Relaxed structures: In4Te2SeS

In In4Te2SeS, one Te atom in 8 (site 1 of 2) was replaced by As, Sb or Bi. All runs used one cell of 32 atoms, in which the atoms and the lattice relaxed.

In4Te2SeS (R3m), relaxed in optPBE-vdW (VASP):
{"group": "R3m", "cell": {"a": 4.237, "c": 51.91}, "sites": [["In", "3a", 0, 0, 0.0058], ["In", "3a", 0, 0, 0.4392], ["In", "3a", 0, 0, 0.4938], ["In", "3a", 0, 0, 0.951], ["S", "3a", 0, 0, 0.6917], ["Se", "3a", 0, 0, 0.0826], ["Te", "3a", 0, 0, 0.1891], ["Te", "3a", 0, 0, 0.5891]]}

As substituting for Te (site 1 of 2) in In4Te2SeS (R3m), 1 in 8, relaxed in r2SCAN+D3(BJ) (our DFT code):
{"group": "R3m", "cell": {"a": 8.296, "c": 50.071}, "sites": [["As", "3a", 0, 0, 0.5887], ["In", "3a", 0, 0, 0.0054], ["In", "3a", 0, 0, 0.4395], ["In", "3a", 0, 0, 0.495], ["In", "3a", 0, 0, 0.9498], ["In", "9b", 0.0009, 0.5004, 0.4397], ["In", "9b", 0.0021, 0.5011, 0.4953], ["In", "9b", 0.1672, 0.3345, 0.3378], ["In", "9b", 0.1787, 0.3574, 0.2819], ["S", "3a", 0, 0, 0.6918], ["S", "9b", 0.1671, 0.3342, 0.0247], ["Se", "3a", 0, 0, 0.0829], ["Se", "9b", 0.1668, 0.3335, 0.416], ["Te", "3a", 0, 0, 0.1905], ["Te", "9b", 0.0018, 0.5009, 0.1913], ["Te", "9b", 0.168, 0.3361, 0.9219]]}

As substituting for Te (site 1 of 2) in In4Te2SeS (R3m), 1 in 8, relaxed in rVV10 (our DFT code):
{"group": "R3m", "cell": {"a": 8.484, "c": 49.768}, "sites": [["As", "3a", 0, 0, 0.9128], ["In", "3a", 0, 0, 0.0045], ["In", "3a", 0, 0, 0.0614], ["In", "3a", 0, 0, 0.4935], ["In", "3a", 0, 0, 0.5506], ["In", "9b", 0.0011, 0.5006, 0.4947], ["In", "9b", 0.0251, 0.5125, 0.5521], ["In", "9b", 0.1671, 0.3342, 0.3945], ["In", "9b", 0.1676, 0.3353, 0.3375], ["S", "3a", 0, 0, 0.807], ["S", "9b", 0.0009, 0.5004, 0.8074], ["Se", "3a", 0, 0, 0.4184], ["Se", "9b", 0.0002, 0.5001, 0.4187], ["Te", "3a", 0, 0, 0.3082], ["Te", "9b", 0.0025, 0.5012, 0.9123], ["Te", "9b", 0.1677, 0.3354, 0.6409]]}

As substituting for Te (site 1 of 2) in In4Te2SeS (R3m), 1 in 8, relaxed in optPBE-vdW (VASP):
{"group": "R3m", "cell": {"a": 8.48, "c": 50.862}, "sites": [["As", "3a", 0, 0, 0.4116], ["In", "3a", 0, 0, 0.0503], ["In", "3a", 0, 0, 0.5048], ["In", "3a", 0, 0, 0.5606], ["In", "3a", 0, 0, 0.9945], ["In", "9b", 0.001, 0.5005, 0.9955], ["In", "9b", 0.0244, 0.5122, 0.0517], ["In", "9b", 0.167, 0.3341, 0.8937], ["In", "9b", 0.1676, 0.3351, 0.8379], ["S", "3a", 0, 0, 0.3081], ["S", "9b", 0.0005, 0.5003, 0.3085], ["Se", "3a", 0, 0, 0.9172], ["Se", "9b", 0.0002, 0.5001, 0.9174], ["Te", "3a", 0, 0, 0.8092], ["Te", "9b", 0.0024, 0.5012, 0.4114], ["Te", "9b", 0.1675, 0.335, 0.142]]}

As substituting for Te (site 1 of 2) in In4Te2SeS (R3m), 1 in 8, relaxed in r2SCAN+rVV10 (our DFT code):
{"group": "R3m", "cell": {"a": 8.286, "c": 49.995}, "sites": [["As", "3a", 0, 0, 0.4116], ["In", "3a", 0, 0, 0.0502], ["In", "3a", 0, 0, 0.505], ["In", "3a", 0, 0, 0.5606], ["In", "3a", 0, 0, 0.9945], ["In", "9b", 0.0012, 0.5006, 0.9955], ["In", "9b", 0.0244, 0.5122, 0.0515], ["In", "9b", 0.1671, 0.3342, 0.8937], ["In", "9b", 0.1678, 0.3355, 0.838], ["S", "3a", 0, 0, 0.3079], ["S", "9b", 0.001, 0.5005, 0.3084], ["Se", "3a", 0, 0, 0.9173], ["Se", "9b", 0.0002, 0.5001, 0.9176], ["Te", "3a", 0, 0, 0.8093], ["Te", "9b", 0.0026, 0.5013, 0.4115], ["Te", "9b", 0.1676, 0.3351, 0.1419]]}

As substituting for Te (site 1 of 2) in In4Te2SeS (R3m), 1 in 8, relaxed in HSE06+D3(BJ) (our DFT code):
{"group": "R3m", "cell": {"a": 8.17, "c": 48.81}, "sites": [["As", "3a", 0, 0, 0.5855], ["In", "3a", 0, 0, 0.0056], ["In", "3a", 0, 0, 0.4394], ["In", "3a", 0, 0, 0.4958], ["In", "3a", 0, 0, 0.9491], ["In", "9b", 0.0011, 0.5006, 0.4397], ["In", "9b", 0.003, 0.5015, 0.4961], ["In", "9b", 0.1676, 0.3353, 0.3379], ["In", "9b", 0.1802, 0.3605, 0.2812], ["S", "3a", 0, 0, 0.6929], ["S", "9b", 0.1674, 0.3349, 0.0254], ["Se", "3a", 0, 0, 0.0822], ["Se", "9b", 0.1667, 0.3334, 0.4152], ["Te", "3a", 0, 0, 0.1922], ["Te", "9b", 0.0021, 0.501, 0.1932], ["Te", "9b", 0.1684, 0.3368, 0.9202]]}

Sb substituting for Te (site 1 of 2) in In4Te2SeS (R3m), 1 in 8, relaxed in r2SCAN+D3(BJ) (our DFT code) (doubtful: the k-mesh, or the interpolation on it, may be too coarse):
{"group": "R3m", "cell": {"a": 8.293, "c": 50.692}, "sites": [["In", "3a", 0, 0, 0.0057], ["In", "3a", 0, 0, 0.4393], ["In", "3a", 0, 0, 0.4942], ["In", "3a", 0, 0, 0.9507], ["In", "9b", 0.0002, 0.5001, 0.4392], ["In", "9b", 0.0005, 0.5003, 0.4942], ["In", "9b", 0.167, 0.334, 0.3388], ["In", "9b", 0.1756, 0.3512, 0.2837], ["S", "3a", 0, 0, 0.6923], ["S", "9b", 0.0001, 0.5001, 0.6919], ["Sb", "3a", 0, 0, 0.5851], ["Se", "3a", 0, 0, 0.0827], ["Se", "9b", 0.0002, 0.5001, 0.0826], ["Te", "3a", 0, 0, 0.1896], ["Te", "9b", 0.0002, 0.5001, 0.1898], ["Te", "9b", 0.1683, 0.3365, 0.9229]]}

Sb substituting for Te (site 1 of 2) in In4Te2SeS (R3m), 1 in 8, relaxed in rVV10 (our DFT code) (doubtful: the k-mesh, or the interpolation on it, may be too coarse):
{"group": "R3m", "cell": {"a": 8.477, "c": 50.387}, "sites": [["In", "3a", 0, 0, 0.0066], ["In", "3a", 0, 0, 0.4384], ["In", "3a", 0, 0, 0.4946], ["In", "3a", 0, 0, 0.9501], ["In", "9b", 0.0002, 0.5001, 0.4385], ["In", "9b", 0.0003, 0.5002, 0.4948], ["In", "9b", 0.1668, 0.3337, 0.3397], ["In", "9b", 0.1758, 0.3516, 0.2832], ["S", "3a", 0, 0, 0.6934], ["S", "9b", 0.0005, 0.5003, 0.6931], ["Sb", "3a", 0, 0, 0.5838], ["Se", "3a", 0, 0, 0.0814], ["Se", "9b", 0.1667, 0.3334, 0.4147], ["Te", "3a", 0, 0, 0.1909], ["Te", "9b", 0.0004, 0.5002, 0.1911], ["Te", "9b", 0.1684, 0.3368, 0.9217]]}

Sb substituting for Te (site 1 of 2) in In4Te2SeS (R3m), 1 in 8, relaxed in optPBE-vdW (VASP) (doubtful: the k-mesh, or the interpolation on it, may be too coarse):
{"group": "R3m", "cell": {"a": 8.473, "c": 51.528}, "sites": [["In", "3a", 0, 0, 0.0057], ["In", "3a", 0, 0, 0.0607], ["In", "3a", 0, 0, 0.4943], ["In", "3a", 0, 0, 0.5495], ["In", "9b", 0.0007, 0.5003, 0.4946], ["In", "9b", 0.0191, 0.5095, 0.5499], ["In", "9b", 0.1668, 0.3335, 0.394], ["In", "9b", 0.1668, 0.3337, 0.3389], ["S", "3a", 0, 0, 0.8077], ["S", "9b", 0.1669, 0.3337, 0.1414], ["Sb", "3a", 0, 0, 0.9153], ["Se", "3a", 0, 0, 0.4173], ["Se", "9b", 0.1667, 0.3333, 0.7507], ["Te", "3a", 0, 0, 0.3102], ["Te", "9b", 0.0034, 0.5017, 0.9106], ["Te", "9b", 0.1669, 0.3338, 0.6433]]}

Sb substituting for Te (site 1 of 2) in In4Te2SeS (R3m), 1 in 8, relaxed in r2SCAN+rVV10 (our DFT code) (doubtful: the k-mesh, or the interpolation on it, may be too coarse):
{"group": "R3m", "cell": {"a": 8.285, "c": 50.596}, "sites": [["In", "3a", 0, 0, 0.0057], ["In", "3a", 0, 0, 0.0607], ["In", "3a", 0, 0, 0.4943], ["In", "3a", 0, 0, 0.5494], ["In", "9b", 0.0007, 0.5003, 0.4945], ["In", "9b", 0.018, 0.509, 0.5496], ["In", "9b", 0.1668, 0.3335, 0.3941], ["In", "9b", 0.1669, 0.3338, 0.3391], ["S", "3a", 0, 0, 0.8075], ["S", "9b", 0.1668, 0.3336, 0.1412], ["Sb", "3a", 0, 0, 0.9151], ["Se", "3a", 0, 0, 0.4175], ["Se", "9b", 0.1668, 0.3335, 0.7509], ["Te", "3a", 0, 0, 0.3102], ["Te", "9b", 0.0034, 0.5017, 0.9107], ["Te", "9b", 0.1667, 0.3335, 0.6433]]}

Bi substituting for Te (site 1 of 2) in In4Te2SeS (R3m), 1 in 8, spin-polarized, relaxed in r2SCAN+D3(BJ) (our DFT code):
{"group": "R3m", "cell": {"a": 8.236, "c": 51.717}, "sites": [["Bi", "3a", 0, 0, 0.4173], ["In", "3a", 0, 0, 0.0483], ["In", "3a", 0, 0, 0.5067], ["In", "3a", 0, 0, 0.5604], ["In", "3a", 0, 0, 0.9943], ["In", "9b", 0.0006, 0.5003, 0.5607], ["In", "9b", 0.0012, 0.5006, 0.9941], ["In", "9b", 0.0017, 0.5008, 0.5069], ["In", "9b", 0.018, 0.509, 0.048], ["S", "3a", 0, 0, 0.3073], ["S", "9b", 0.1669, 0.3339, 0.6414], ["Se", "3a", 0, 0, 0.9174], ["Se", "9b", 0.1669, 0.3338, 0.2504], ["Te", "3a", 0, 0, 0.8111], ["Te", "9b", 0.0014, 0.5007, 0.8115], ["Te", "9b", 0.0033, 0.5017, 0.4097]]}

Bi substituting for Te (site 1 of 2) in In4Te2SeS (R3m), 1 in 8, spin-polarized, relaxed in rVV10 (our DFT code):
{"group": "R3m", "cell": {"a": 8.436, "c": 51.064}, "sites": [["Bi", "3a", 0, 0, 0.0811], ["In", "3a", 0, 0, 0.4508], ["In", "3a", 0, 0, 0.5065], ["In", "3a", 0, 0, 0.9386], ["In", "3a", 0, 0, 0.9941], ["In", "9b", 0.167, 0.334, 0.2717], ["In", "9b", 0.1671, 0.3341, 0.8402], ["In", "9b", 0.1677, 0.3354, 0.3272], ["In", "9b", 0.1761, 0.3522, 0.7845], ["S", "3a", 0, 0, 0.1939], ["S", "9b", 0.001, 0.5005, 0.1933], ["Se", "3a", 0, 0, 0.5811], ["Se", "9b", 0.0004, 0.5002, 0.5815], ["Te", "3a", 0, 0, 0.6905], ["Te", "9b", 0.1675, 0.335, 0.0234], ["Te", "9b", 0.1687, 0.3374, 0.4224]]}

Bi substituting for Te (site 1 of 2) in In4Te2SeS (R3m), 1 in 8, spin-polarized, relaxed in optPBE-vdW (VASP):
{"group": "R3m", "cell": {"a": 8.427, "c": 52.369}, "sites": [["Bi", "3a", 0, 0, 0.0825], ["In", "3a", 0, 0, 0.4513], ["In", "3a", 0, 0, 0.5057], ["In", "3a", 0, 0, 0.9394], ["In", "3a", 0, 0, 0.9935], ["In", "9b", 0.1669, 0.3338, 0.2726], ["In", "9b", 0.1672, 0.3344, 0.8393], ["In", "9b", 0.1674, 0.3349, 0.3268], ["In", "9b", 0.1762, 0.3525, 0.7849], ["S", "3a", 0, 0, 0.1927], ["S", "9b", 0.0008, 0.5004, 0.192], ["Se", "3a", 0, 0, 0.5826], ["Se", "9b", 0.0003, 0.5001, 0.5828], ["Te", "3a", 0, 0, 0.6891], ["Te", "9b", 0.1671, 0.3343, 0.0221], ["Te", "9b", 0.1685, 0.337, 0.4235]]}

Bi substituting for Te (site 1 of 2) in In4Te2SeS (R3m), 1 in 8, spin-polarized, relaxed in r2SCAN+rVV10 (our DFT code):
{"group": "R3m", "cell": {"a": 8.229, "c": 51.593}, "sites": [["Bi", "3a", 0, 0, 0.9174], ["In", "3a", 0, 0, 0.0067], ["In", "3a", 0, 0, 0.0605], ["In", "3a", 0, 0, 0.4942], ["In", "3a", 0, 0, 0.5483], ["In", "9b", 0.0006, 0.5003, 0.0608], ["In", "9b", 0.0012, 0.5006, 0.494], ["In", "9b", 0.0017, 0.5009, 0.0069], ["In", "9b", 0.0183, 0.5091, 0.548], ["S", "3a", 0, 0, 0.807], ["S", "9b", 0.1669, 0.3339, 0.1411], ["Se", "3a", 0, 0, 0.4176], ["Se", "9b", 0.1669, 0.3338, 0.7507], ["Te", "3a", 0, 0, 0.311], ["Te", "9b", 0.0015, 0.5007, 0.3113], ["Te", "9b", 0.0034, 0.5017, 0.9098]]}
